Relaxed structures: As

Sheets with different numbers of (010) layers were taken from layered As, stacked as in the bulk. Each sheet stands free in vacuum, and its atoms and in-plane lattice relaxed.

A sheet of As (Cmce), 1 layer, relaxed in PBE+D3(BJ) (GPAW):
4
Lattice="4.4405 0 0 0 3.73 0 0 0 15.4502" pbc="T T F"
As 4.174 0 6.519
As 2.487 1.865 6.519
As 0.267 0 8.931
As 1.953 1.865 8.931

A sheet of As (Cmce), 2 layers, relaxed in PBE+D3(BJ) (GPAW):
8
Lattice="4.3675 0 0 0 3.7437 0 0 0 20.8738" pbc="T T F"
As 4.116 0 6.527
As 2.436 1.872 6.527
As 0.254 0 8.951
As 1.93 1.872 8.951
As 2.438 0 11.923
As 4.114 1.872 11.923
As 1.932 0 14.347
As 0.252 1.872 14.347

A sheet of As (Cmce), 3 layers, relaxed in PBE+D3(BJ) (GPAW):
12
Lattice="4.3325 0 0 0 3.745 0 0 0 26.2974" pbc="T T F"
As 4.089 0 6.527
As 2.41 1.873 6.527
As 0.245 0 8.958
As 1.921 1.873 8.958
As 2.413 0 11.93
As 4.086 1.873 11.93
As 1.919 0 14.367
As 0.247 1.873 14.367
As 4.088 0 17.34
As 2.411 1.873 17.34
As 0.244 0 19.771
As 1.922 1.873 19.771

A sheet of As (Cmce), 5 layers, relaxed in PBE+D3(BJ) (GPAW):
20
Lattice="4.303 0 0 0 3.7439 0 0 0 37.1446" pbc="T T F"
As 4.066 0 6.524
As 2.389 1.872 6.524
As 0.237 0 8.96
As 1.914 1.872 8.96
As 2.391 0 11.934
As 4.063 1.872 11.934
As 1.913 0 14.378
As 0.239 1.872 14.378
As 4.064 0 17.35
As 2.39 1.872 17.35
As 0.239 0 19.795
As 1.913 1.872 19.795
As 2.39 0 22.766
As 4.064 1.872 22.766
As 1.912 0 25.21
As 0.24 1.872 25.21
As 4.066 0 28.184
As 2.389 1.872 28.184
As 0.237 0 30.62
As 1.914 1.872 30.62
